Relaxed structures: RuFe2

Superlattices of RuFe2 and PdFe2 were built with (001) interfaces. Each has n planes of Ru and then n of Pd, and n was varied. Indices refer to the conventional cell of the ordered crystal (Fmmm). On the cubic axes of the simpler crystal in which Fe and Ru aren't told apart, (001) is of the type {110}. Each stands free: its atoms and lattice relaxed, so the two kinds of layer share one in-plane lattice. The two pure crystals are given unstrained, in the same structure.

PdFe2 (I4/mmm), spin-polarized, relaxed in PBE (VASP):
{"group": "I4/mmm", "cell": {"a": 2.646, "c": 11.358}, "sites": [["Fe", "4e", 0, 0, 0.3297], ["Pd", "2a", 0, 0, 0]]}
